Relaxed structures: BaTe3

Films of BaTe3 with (100) faces were cut to different thicknesses. Each has the bulk's composition, and bare surfaces. The in-plane lattice was held at the bulk's, and all atoms relaxed.

The (100) surface of BaTe3 (P-421m), 4.0 Å film, relaxed in PBEsol (GPAW):
4
Lattice="7.8911 0 0 0 4.2428 0 0 0 16.0539" pbc="T T F"
Te 6.248 2.107 6.616
Te 0 4.229 8.027
Ba 3.946 4.229 8.027
Te 1.643 2.107 9.438

The (100) surface of BaTe3 (P-421m), 7.9 Å film, relaxed in PBEsol (GPAW):
8
Lattice="7.8911 0 0 0 4.2428 0 0 0 20.0138" pbc="T T F"
Te 6.088 2.121 6.432
Te 7.726 0 7.658
Ba 4.298 0 8.618
Te 1.615 2.121 9.038
Te 5.561 2.121 10.976
Ba 0.352 0 11.396
Te 3.781 0 12.356
Te 2.143 2.121 13.582

The (100) surface of BaTe3 (P-421m), 11.9 Å film, relaxed in PBEsol (GPAW):
12
Lattice="7.8911 0 0 0 4.2428 0 0 0 23.9737" pbc="T T F"
Te 5.992 2.117 6.413
Te 7.51 4.239 7.837
Ba 3.924 4.238 8.369
Te 1.291 2.116 9.353
Te 5.517 2.117 10.54
Ba 0 4.238 11.987
Te 3.946 4.238 11.987
Te 2.374 2.117 13.434
Te 6.6 2.116 14.621
Ba 3.967 4.238 15.605
Te 0.381 4.239 16.137
Te 1.899 2.117 17.561

The (100) surface of BaTe3 (P-421m), 15.8 Å film, relaxed in PBEsol (GPAW):
16
Lattice="7.8911 0 0 0 4.2428 0 0 0 27.9336" pbc="T T F"
Te 6.126 2.121 6.409
Te 7.642 4.242 7.824
Ba 4.066 0 8.379
Te 1.438 2.122 9.33
Te 5.587 2.122 10.566
Ba 0.18 0 11.873
Te 4.021 0.003 12.075
Te 2.504 2.122 13.543
Te 6.45 2.121 14.39
Te 0.075 4.24 15.859
Ba 4.125 0 16.06
Te 1.642 2.121 17.368
Te 5.384 2.121 18.603
Ba 0.12 0 19.554
Te 3.696 0.001 20.11
Te 2.18 2.121 21.525
